Relaxed structures: In3AsP2

In In3AsP2, a fraction x of the In atoms was replaced by Ga. Every composition used one cell of 6 atoms with 3 of these sites, and the atoms and the lattice relaxed.

Ga3AsP2 (P4mm), relaxed in PBE:
{"group": "P4mm", "cell": {"a": 3.696, "c": 8.159}, "sites": [["As", "1a", 0, 0, 0.14], ["Ga", "1a", 0, 0, 0.5101], ["Ga", "1b", 0.5, 0.5, 0.1941], ["Ga", "1b", 0.5, 0.5, 0.8115], ["P", "1a", 0, 0, 0.8458], ["P", "1b", 0.5, 0.5, 0.4986]]}
